Computed properties of HfMoFe (Imma)

HfMoFe was built from ScMoFe (Imma) by replacing Sc by Hf.

How was it computed?
VASP relaxed the cell in PBEsol, with PBE PAW potentials (Fe, Mo_sv, Hf_pv), a 500 eV cutoff, Gaussian smearing of 0.1 eV. A copy was also relaxed with the machine-learned potential SevenNet-0.

Computing times, on virtual CPUs of a shared AMD EPYC server
Method | k-points | One run
PBEsol (VASP) | 10×10×10 | not given
SevenNet-0 | n/a | under 1 s on 1 CPU
PBEsol+DMFT (w2dynamics) | 8×8×8 | 17 min on 8 CPUs
One run is the wall time to compute the 6-atom cell from scratch, at fixed geometry with those k-points, plus any analysis of its bands, orbitals and charges, which differs between methods. DMFT's k-points and times are for primitive cells, which can have fewer atoms, and one run covers its bands and all the iterations of its loop.

The properties listed below are for a state with no moment on Fe. The density of states is a broadened average over interpolated bands, and can be 20% or more from the value at the Fermi level itself.

Where are the atoms?
data_HfMoFe
_symmetry_space_group_name_H-M 'Imma'
_symmetry_Int_Tables_number 74
_cell_length_a 5.046
_cell_length_b 5.215
_cell_length_c 6.979
_cell_angle_alpha 90
_cell_angle_beta 90
_cell_angle_gamma 90
loop_
_atom_site_label
_atom_site_fract_x
_atom_site_fract_y
_atom_site_fract_z
Hf1 0 0.25 0.6278
Fe1 0 0 0
Mo1 0.25 0.25 0.25

What does the calculation predict?
Method | Formation energy (eV/atom) | Volume per atom (Å³) | Bulk modulus (GPa) | Density of states at E_F (states/eV per atom)
PBEsol | −0.196 | 15.30 | n/a | 0.94
SevenNet-0 | −0.292 | 16.12 | 162 | n/a

It has no band gap in PBEsol, and the states at the Fermi level are mainly Fe d and Mo d. Dynamical mean-field theory (PBEsol+DMFT in w2dynamics; U = 6.6 eV and J = 0.82 eV on Fe d; U = 3.2 eV and J = 0.53 eV on Mo d) describes the paramagnet at 600 K. Such results depend on U and J. The paramagnet is a Fermi liquid. It has a mass enhancement of 1.4 and no large unscreened d moment.

What is known of its stability?
At 0 K, SevenNet-0 finds no imaginary vibration in a supercell of 48 atoms.